Crystal record: ScZr2In3 (Cmmm)

The starting structure is a calculated one from the Alexandria database (agm003416576).

How was it computed?
Our DFT code relaxed the cell in r2SCAN, with our DFT code's soft PAW datasets, plane waves to 500 eV, Gaussian smearing of 0.1 eV. That geometry also served for the hybrid HSE06 (our DFT code). A copy was also relaxed with PBEsol (our DFT code) and the machine-learned potential PET-OMat-S.

Computing times, on virtual CPUs of a shared AMD EPYC server
Method | k-points | One run
r2SCAN (our DFT code) | 9×9×8 | 94 s on 1 CPU
r2SCAN (VASP) | 9×9×8 | not given
PBEsol (our DFT code) | 9×9×8 | 48 s on 1 CPU
r2SCAN-L (VASP) | 9×9×8 | not given
r2SCAN (our DFT code, second run) | 9×9×8 | 47 s on 1 CPU
HSE06 (our DFT code) | 9×9×8 | 80 s on 8 CPUs
PET-OMat-S | n/a | under 1 s on 1 CPU
One run is the wall time to compute the 6-atom cell from scratch, at fixed geometry with those k-points, plus any analysis of its bands, orbitals and charges, which differs between methods.

HSE06 tends to make a metal's bands too wide and its moments too large, so a GGA is often nearer to measurement. The density of states is a broadened average over interpolated bands, and can be 20% or more from the value at the Fermi level itself.

Where are the atoms?
data_ScZr2In3
_symmetry_space_group_name_H-M 'Cmmm'
_symmetry_Int_Tables_number 65
_cell_length_a 4.46
_cell_length_b 13.413
_cell_length_c 4.408
_cell_angle_alpha 90
_cell_angle_beta 90
_cell_angle_gamma 90
loop_
_atom_site_label
_atom_site_fract_x
_atom_site_fract_y
_atom_site_fract_z
Sc1 0 0 0
Zr1 0 0.3328 0
In1 0 0.5 0.5
In2 0 0.1663 0.5

What does the calculation predict?
Property | r2SCAN | HSE06 | PBEsol | PET-OMat-S
Formation energy (eV/atom) | −0.466 | n/a | −0.421 | −0.357
Volume per atom (Å³) | 21.97 | n/a | 21.28 | 22.27
Bulk modulus (GPa) | n/a | n/a | 93 | 81
Density of states at E_F (states/eV per atom) | 0.73 | 0.63 | 0.78 | n/a
Shear modulus (GPa) | n/a | n/a | 48 | 43
Debye temperature from elasticity (K) | n/a | n/a | 305 | 289
Highest phonon at Γ (cm⁻¹) | n/a | n/a | 221 | 206

It has no band gap in r2SCAN, and the states at the Fermi level are mainly Zr d and Sc d. It has none in HSE06 either.

What is known of its stability?
At 0 K, PBEsol finds no imaginary vibration at the zone centre.